Relaxed structures: Sr3In2O6

Biaxial strain was applied to Sr3In2O6 in the (001) plane. Positive strain is tensile. Indices refer to the conventional cell of the ordered crystal (I4/mmm). The atoms and the rest of the lattice relaxed, so that the only stress is the imposed one.

Sr3In2O6 (I4/mmm), unstable to distortion according to a learned potential, relaxed in r2SCAN (VASP):
{"group": "I4/mmm", "cell": {"a": 4.126, "c": 20.435}, "sites": [["In", "4e", 0, 0, 0.3998], ["O", "4e", 0, 0, 0.2984], ["O", "8g", 0, 0.5, 0.0805], ["Sr", "2a", 0, 0, 0], ["Sr", "4e", 0, 0, 0.1828]]}

Sr3In2O6 (I4/mmm), unstable to distortion according to a learned potential, relaxed in PBEsol (VASP):
{"group": "I4/mmm", "cell": {"a": 4.114, "c": 20.31}, "sites": [["In", "4e", 0, 0, 0.3996], ["O", "4e", 0, 0, 0.2978], ["O", "8g", 0, 0.5, 0.0802], ["Sr", "2a", 0, 0, 0], ["Sr", "4e", 0, 0, 0.1826]]}

Sr3In2O6 (I4/mmm), -1.5% biaxial strain in the (001) plane, relaxed in r2SCAN (VASP):
{"group": "I4/mmm", "cell": {"a": 4.064, "c": 20.66}, "sites": [["In", "4e", 0, 0, 0.3991], ["O", "4e", 0, 0, 0.2984], ["O", "8g", 0, 0.5, 0.08], ["Sr", "2a", 0, 0, 0], ["Sr", "4e", 0, 0, 0.1834]]}

Sr3In2O6 (I4/mmm), -1.5% biaxial strain in the (001) plane, relaxed in PBEsol (VASP):
{"group": "I4/mmm", "cell": {"a": 4.052, "c": 20.543}, "sites": [["In", "4e", 0, 0, 0.3988], ["O", "4e", 0, 0, 0.2977], ["O", "8g", 0, 0.5, 0.0796], ["Sr", "2a", 0, 0, 0], ["Sr", "4e", 0, 0, 0.1832]]}

Sr3In2O6 (I4/mmm), -0.75% biaxial strain in the (001) plane, relaxed in r2SCAN (VASP):
{"group": "I4/mmm", "cell": {"a": 4.095, "c": 20.545}, "sites": [["In", "4e", 0, 0, 0.3995], ["O", "4e", 0, 0, 0.2985], ["O", "8g", 0, 0.5, 0.0802], ["Sr", "2a", 0, 0, 0], ["Sr", "4e", 0, 0, 0.1831]]}

Sr3In2O6 (I4/mmm), -0.75% biaxial strain in the (001) plane, relaxed in PBEsol (VASP):
{"group": "I4/mmm", "cell": {"a": 4.083, "c": 20.424}, "sites": [["In", "4e", 0, 0, 0.3992], ["O", "4e", 0, 0, 0.2978], ["O", "8g", 0, 0.5, 0.0799], ["Sr", "2a", 0, 0, 0], ["Sr", "4e", 0, 0, 0.1829]]}

Sr3In2O6 (I4/mmm), +0.75% biaxial strain in the (001) plane, relaxed in r2SCAN (VASP):
{"group": "I4/mmm", "cell": {"a": 4.157, "c": 20.333}, "sites": [["In", "4e", 0, 0, 0.4], ["O", "4e", 0, 0, 0.2984], ["O", "8g", 0, 0.5, 0.0807], ["Sr", "2a", 0, 0, 0], ["Sr", "4e", 0, 0, 0.1824]]}

Sr3In2O6 (I4/mmm), +0.75% biaxial strain in the (001) plane, relaxed in PBEsol (VASP):
{"group": "I4/mmm", "cell": {"a": 4.145, "c": 20.201}, "sites": [["In", "4e", 0, 0, 0.3999], ["O", "4e", 0, 0, 0.2978], ["O", "8g", 0, 0.5, 0.0804], ["Sr", "2a", 0, 0, 0], ["Sr", "4e", 0, 0, 0.1822]]}

Sr3In2O6 (I4/mmm), +1.5% biaxial strain in the (001) plane, relaxed in r2SCAN (VASP):
{"group": "I4/mmm", "cell": {"a": 4.188, "c": 20.235}, "sites": [["In", "4e", 0, 0, 0.4002], ["O", "4e", 0, 0, 0.2984], ["O", "8g", 0, 0.5, 0.0809], ["Sr", "2a", 0, 0, 0], ["Sr", "4e", 0, 0, 0.1821]]}

Sr3In2O6 (I4/mmm), +1.5% biaxial strain in the (001) plane, relaxed in PBEsol (VASP):
{"group": "I4/mmm", "cell": {"a": 4.175, "c": 20.099}, "sites": [["In", "4e", 0, 0, 0.4002], ["O", "4e", 0, 0, 0.2977], ["O", "8g", 0, 0.5, 0.0807], ["Sr", "2a", 0, 0, 0], ["Sr", "4e", 0, 0, 0.1819]]}

Sr3In2O6 (I4/mmm), +1.5% biaxial strain in the (001) plane, other dimensions held, relaxed in r2SCAN (VASP):
{"group": "I4/mmm", "cell": {"a": 4.188, "c": 20.436}, "sites": [["In", "4e", 0, 0, 0.3997], ["O", "4e", 0, 0, 0.2985], ["O", "8g", 0, 0.5, 0.0811], ["Sr", "2a", 0, 0, 0], ["Sr", "4e", 0, 0, 0.1826]]}

Sr3In2O6 (I4/mmm), +1.5% biaxial strain in the (001) plane, other dimensions held, relaxed in PBEsol (VASP):
{"group": "I4/mmm", "cell": {"a": 4.175, "c": 20.31}, "sites": [["In", "4e", 0, 0, 0.3996], ["O", "4e", 0, 0, 0.2978], ["O", "8g", 0, 0.5, 0.0808], ["Sr", "2a", 0, 0, 0], ["Sr", "4e", 0, 0, 0.1824]]}
